Relaxed structures: Ca2Sn

Films of Ca2Sn with (001) faces were cut to different thicknesses. Each has the bulk's composition, and bare surfaces. The in-plane lattice was held at the bulk's, and all atoms relaxed.

Ca2Sn (Pnma), relaxed in PBE (Quantum ESPRESSO):
{"group": "Pnma", "cell": {"a": 7.765, "b": 5.137, "c": 9.58}, "sites": [["Ca", "4c", 0.0207, 0.25, 0.1909], ["Ca", "4c", 0.165, 0.25, 0.571], ["Sn", "4c", 0.2466, 0.25, 0.8937]]}

The (001) surface of Ca2Sn (Pnma), 4.8 Å film, relaxed in PBE (Quantum ESPRESSO):
6
Lattice="7.7641 0 0 0 5.1374 0 0 0 16.4429" pbc="T T F"
Ca 3.507 3.853 5.88
Ca 7.414 1.284 7.655
Sn 1.586 3.853 8.238
Sn 5.468 3.853 8.205
Ca 3.532 1.284 8.788
Ca 7.389 3.853 10.563

The (001) surface of Ca2Sn (Pnma), 9.6 Å film, relaxed in PBE (Quantum ESPRESSO):
12
Lattice="7.7641 0 0 0 5.1374 0 0 0 21.2424" pbc="T T F"
Ca 2.864 3.853 6.274
Sn 5.892 3.853 7.054
Ca 0.053 1.284 7.545
Ca 4.224 1.284 8.667
Sn 2.032 3.853 9.313
Ca 6.436 3.853 10.116
Ca 1.328 1.284 11.126
Sn 5.732 1.284 11.93
Ca 3.54 3.853 12.576
Ca 7.712 3.853 13.697
Sn 1.872 1.284 14.188
Ca 4.9 1.284 14.969

The (001) surface of Ca2Sn (Pnma), 14.4 Å film, relaxed in PBE (Quantum ESPRESSO):
18
Lattice="7.7641 0 0 0 5.1374 0 0 0 26.0419" pbc="T T F"
Ca 2.758 3.853 6.315
Sn 5.818 3.853 6.972
Ca 7.73 1.284 7.54
Ca 4.169 1.284 8.671
Sn 1.997 3.853 9.382
Ca 6.469 3.853 10.001
Ca 1.304 1.284 11.173
Sn 5.768 1.284 11.748
Ca 3.669 3.853 12.439
Ca 7.551 3.853 13.603
Sn 1.886 1.284 14.294
Ca 5.186 1.284 14.869
Ca 2.587 3.853 16.041
Sn 5.879 3.853 16.66
Ca 0.287 1.284 17.371
Ca 3.848 1.284 18.502
Sn 1.936 3.853 19.07
Ca 6.64 3.853 19.727

The (001) surface of Ca2Sn (Pnma), 19.2 Å film, relaxed in PBE (Quantum ESPRESSO):
24
Lattice="7.7641 0 0 0 5.1374 0 0 0 30.8414" pbc="T T F"
Ca 2.72 3.853 6.326
Sn 5.787 3.853 6.963
Ca 7.7 1.284 7.553
Ca 4.154 1.284 8.665
Sn 1.993 3.853 9.403
Ca 6.472 3.853 9.984
Ca 1.307 1.284 11.193
Sn 5.774 1.284 11.693
Ca 3.691 3.853 12.428
Ca 7.57 3.853 13.594
Sn 1.9 1.284 14.327
Ca 5.16 1.284 14.778
Ca 2.604 3.853 16.064
Sn 5.864 3.853 16.514
Ca 0.194 1.284 17.247
Ca 4.073 1.284 18.414
Sn 1.99 3.853 19.148
Ca 6.457 3.853 19.648
Ca 1.293 1.284 20.857
Sn 5.771 1.284 21.438
Ca 3.61 3.853 22.176
Ca 0.064 3.853 23.289
Sn 1.977 1.284 23.879
Ca 5.044 1.284 24.516
